Relaxed structures: SnS2

In a sheet of SnS2, every Sn atom was replaced by V or Hf. Each began in the structure of SnS2, and the atoms and the in-plane lattice relaxed within its symmetry.

A sheet of VS2, relaxed in PBEsol (VASP):
3
Lattice="3.1198 0 0 -1.5599 2.7019 0 0 0 15.8227" pbc="T T F"
S 1.56 0.901 6.442
V 0 0 7.911
S 0 1.801 9.381

A sheet of VS2, held on the lattice of SnS2, spin-polarized, relaxed in PBEsol (VASP):
3
Lattice="3.6439 0 0 -1.8219 3.1557 0 0 0 15.9534" pbc="T T F"
S 1.822 1.052 6.755
V 0 0 7.977
S 0 2.104 9.198
